Triclinic Ge2TeSe3 from first principles

This crystal was derived from SiSe2 (Ibam) by replacing 25% of the Se by Te in an ordered pattern, then replacing Si by Ge.

We optimised the atoms and lattice with plane-wave r2SCAN+D3(BJ) in our DFT code. We then ran the hybrid HSE06+D3(BJ) (VASP) and the hybrid DD-RSH-CAM (our DFT code) on the result. For comparison we relaxed it with rVV10 (our DFT code).

Computing times, on virtual CPUs of a shared Intel Xeon server
Method | k-points | One run
r2SCAN+D3(BJ) (our DFT code) | 7×7×7 | 3.5 min on 4 CPUs
rVV10 (our DFT code) | 7×7×7 | 4.2 min on 2 CPUs
DD-RSH-CAM (our DFT code) | 4×4×4 | 3.4 min on 2 CPUs
HSE06+D3(BJ) (VASP) | 4×4×4 | not given
One run is the wall time to compute the 6-atom cell from scratch, at fixed geometry with those k-points, plus any analysis of its bands, orbitals and charges, which differs between methods. One run of DD-RSH-CAM (our DFT code) leaves out the run for its permittivity.

Spin-orbit coupling is left out of the properties listed below, though the crystal holds Te. DD-RSH-CAM is a range-separated dielectric-dependent hybrid on PBE, with full exact exchange at short range and a share 1/ε∞ at long range. Its range is here the published mean, and isn't fitted. By the cell's electronic permittivity in r2SCAN, 1/ε∞ is 15.2%.

Triclinic, P1 (No. 1), with a = 6.196 Å, b = 6.276 Å, c = 6.295 Å, α = 98.1°, β = 114.8°, γ = 114.8°
Ge (0.006, 0.756, 0.006), (0.998, 0.246, 0.003)
Te (0.726, 0.336, 0.625)
Se (0.251, 0.649, 0.338), (0.264, 0.101, 0.921), (0.756, 0.911, 0.106)

Ge has 3 Se at 2.38 to 2.39 and 1 Te at 2.57 to 2.58 Å.

Property | Method and value
Band gap (eV) | r2SCAN+D3(BJ) gives 0.91, HSE06+D3(BJ) gives 1.52, rVV10 gives 0.22, DD-RSH-CAM gives 1.78
Formation energy (eV/atom) | r2SCAN+D3(BJ) gives −0.188, rVV10 gives −0.100
Volume per atom (Å³) | r2SCAN+D3(BJ) gives 31.05, rVV10 gives 31.05
Harmonic-mean electron mass (m_e) | r2SCAN+D3(BJ) gives 0.594
Harmonic-mean hole mass (m_e) | r2SCAN+D3(BJ) gives 1.26
Highest TO phonon at Γ (cm⁻¹) | r2SCAN+D3(BJ) gives 313, rVV10 gives 280

In r2SCAN+D3(BJ) the gap is indirect; the valence edge is mainly Te p and Se p; the conduction edge is mainly Se p and Ge s.

At 0 K, r2SCAN+D3(BJ) finds no imaginary vibration at the zone centre.